Relaxed structures: Ag2CuAl

In Ag2CuAl, every Al atom was replaced by Ti or Ru. Each began in the structure of Ag2CuAl, and the atoms and the lattice relaxed within its symmetry.

Ag2CuAl (P3m1), relaxed in rev-vdW-DF2 (VASP):
{"group": "P3m1", "cell": {"a": 2.865, "c": 8.737}, "sites": [["Ag", "1a", 0, 0, 0.4849], ["Ag", "1c", "2/3", "1/3", 0.761], ["Al", "1a", 0, 0, 0.0165], ["Cu", "1b", "1/3", "2/3", 0.2376]]}

Ag2CuTi (P3m1), relaxed in rev-vdW-DF2 (VASP):
{"group": "P3m1", "cell": {"a": 2.816, "c": 9.212}, "sites": [["Ag", "1a", 0, 0, 0.4863], ["Ag", "1c", "2/3", "1/3", 0.753], ["Cu", "1b", "1/3", "2/3", 0.2462], ["Ti", "1a", 0, 0, 0.0145]]}

Ag2CuRu (P3m1), relaxed in rev-vdW-DF2 (VASP):
{"group": "P3m1", "cell": {"a": 2.741, "c": 9.161}, "sites": [["Ag", "1a", 0, 0, 0.4858], ["Ag", "1c", "2/3", "1/3", 0.7561], ["Cu", "1b", "1/3", "2/3", 0.2417], ["Ru", "1a", 0, 0, 0.0164]]}

Ag2CuRu (P3m1), held on the lattice of Ag2CuAl, spin-polarized, relaxed in PBEsol (our DFT code):
{"group": "P3m1", "cell": {"a": 2.834, "c": 8.669}, "sites": [["Ag", "1a", 0, 0, 0.4852], ["Ag", "1c", "2/3", "1/3", 0.7549], ["Cu", "1b", "1/3", "2/3", 0.243], ["Ru", "1a", 0, 0, 0.0169]]}

Ag2CuRu (P3m1), held on the lattice of Ag2CuAl, spin-polarized, relaxed in rev-vdW-DF2 (VASP):
{"group": "P3m1", "cell": {"a": 2.865, "c": 8.737}, "sites": [["Ag", "1a", 0, 0, 0.4853], ["Ag", "1c", "2/3", "1/3", 0.7552], ["Cu", "1b", "1/3", "2/3", 0.2427], ["Ru", "1a", 0, 0, 0.0168]]}
